Relaxed structures: TaNbMoP3

In TaNbMoP3, every Ta atom was replaced by Ti, V or Zr. Each began in the structure of TaNbMoP3, and the atoms and the lattice relaxed within its symmetry.

TaNbMoP3 (R3), relaxed in HSE06:
{"group": "R3", "cell": {"a": 5.677, "c": 9.755}, "sites": [["Mo", "3a", 0, 0, 0.6668], ["Nb", "3a", 0, 0, 0.0012], ["P", "9b", 0.0001, 0.3377, 0.1666], ["Ta", "3a", 0, 0, 0.3321]]}

TiNbMoP3 (R3), relaxed in PBEsol:
{"group": "R3", "cell": {"a": 5.611, "c": 9.776}, "sites": [["Mo", "3a", 0, 0, 0.6674], ["Nb", "3a", 0, 0, 0.0007], ["P", "9b", 0.0006, 0.3284, 0.5001], ["Ti", "3a", 0, 0, 0.3317]]}

TiNbMoP3 (R3), relaxed in r2SCAN+SOC:
{"group": "R3", "cell": {"a": 5.686, "c": 9.785}, "sites": [["Mo", "3a", 0, 0, 0.6671], ["Nb", "3a", 0, 0, 0.0008], ["P", "9b", 0.0012, 0.3292, 0.5001], ["Ti", "3a", 0, 0, 0.332]]}

TiNbMoP3 (R3), relaxed in HSE06:
{"group": "R3", "cell": {"a": 5.632, "c": 9.754}, "sites": [["Mo", "3a", 0, 0, 0.6673], ["Nb", "3a", 0, 0, 0.0008], ["P", "9b", 0.0009, 0.3286, 0.5001], ["Ti", "3a", 0, 0, 0.3316]]}

VNbMoP3 (R3), relaxed in PBEsol:
{"group": "R3", "cell": {"a": 5.55, "c": 9.619}, "sites": [["Mo", "3a", 0, 0, 0.6694], ["Nb", "3a", 0, 0, 0.9983], ["P", "9b", 0.0116, 0.3379, 0.1667], ["V", "3a", 0, 0, 0.3322]]}

VNbMoP3 (R3), relaxed in r2SCAN+SOC:
{"group": "R3", "cell": {"a": 5.619, "c": 9.622}, "sites": [["Mo", "3a", 0, 0, 0.6689], ["Nb", "3a", 0, 0, 0.9987], ["P", "9b", 0.0107, 0.338, 0.1666], ["V", "3a", 0, 0, 0.3325]]}

VNbMoP3 (R3), relaxed in HSE06:
{"group": "R3", "cell": {"a": 5.556, "c": 9.596}, "sites": [["Mo", "3a", 0, 0, 0.6694], ["Nb", "3a", 0, 0, 0.9983], ["P", "9b", 0.012, 0.3382, 0.1666], ["V", "3a", 0, 0, 0.3325]]}

ZrNbMoP3 (R3), relaxed in PBEsol:
{"group": "R3", "cell": {"a": 5.742, "c": 9.972}, "sites": [["Mo", "3a", 0, 0, 0.6642], ["Nb", "3a", 0, 0, 0.0038], ["P", "9b", 0.0132, 0.3417, 0.5], ["Zr", "3a", 0, 0, 0.332]]}

ZrNbMoP3 (R3), relaxed in r2SCAN+SOC:
{"group": "R3", "cell": {"a": 5.821, "c": 9.989}, "sites": [["Mo", "3a", 0, 0, 0.6646], ["Nb", "3a", 0, 0, 0.0031], ["P", "9b", 0.0126, 0.3417, 0.4999], ["Zr", "3a", 0, 0, 0.3325]]}

ZrNbMoP3 (R3), relaxed in HSE06:
{"group": "R3", "cell": {"a": 5.769, "c": 9.955}, "sites": [["Mo", "3a", 0, 0, 0.6643], ["Nb", "3a", 0, 0, 0.0035], ["P", "9b", 0.0131, 0.3418, 0.5], ["Zr", "3a", 0, 0, 0.3323]]}

ZrNbMoP3 (R3), held on the lattice of TaNbMoP3, relaxed in r2SCAN:
{"group": "R3", "cell": {"a": 5.719, "c": 9.786}, "sites": [["Mo", "3a", 0, 0, 0.6644], ["Nb", "3a", 0, 0, 0.0035], ["P", "9b", 0.013, 0.3416, 0.5], ["Zr", "3a", 0, 0, 0.3322]]}

ZrNbMoP3 (R3), held on the lattice of TaNbMoP3, relaxed in PBEsol:
{"group": "R3", "cell": {"a": 5.656, "c": 9.779}, "sites": [["Mo", "3a", 0, 0, 0.6641], ["Nb", "3a", 0, 0, 0.0041], ["P", "9b", 0.0134, 0.3416, 0.5], ["Zr", "3a", 0, 0, 0.3318]]}

ZrNbMoP3 (R3), held on the lattice of TaNbMoP3, relaxed in r2SCAN+SOC:
{"group": "R3", "cell": {"a": 5.717, "c": 9.786}, "sites": [["Mo", "3a", 0, 0, 0.6644], ["Nb", "3a", 0, 0, 0.0035], ["P", "9b", 0.0129, 0.3416, 0.5], ["Zr", "3a", 0, 0, 0.3322]]}

ZrNbMoP3 (R3), held on the lattice of TaNbMoP3, relaxed in HSE06:
{"group": "R3", "cell": {"a": 5.677, "c": 9.755}, "sites": [["Mo", "3a", 0, 0, 0.6642], ["Nb", "3a", 0, 0, 0.0038], ["P", "9b", 0.0134, 0.3417, 0.5], ["Zr", "3a", 0, 0, 0.332]]}
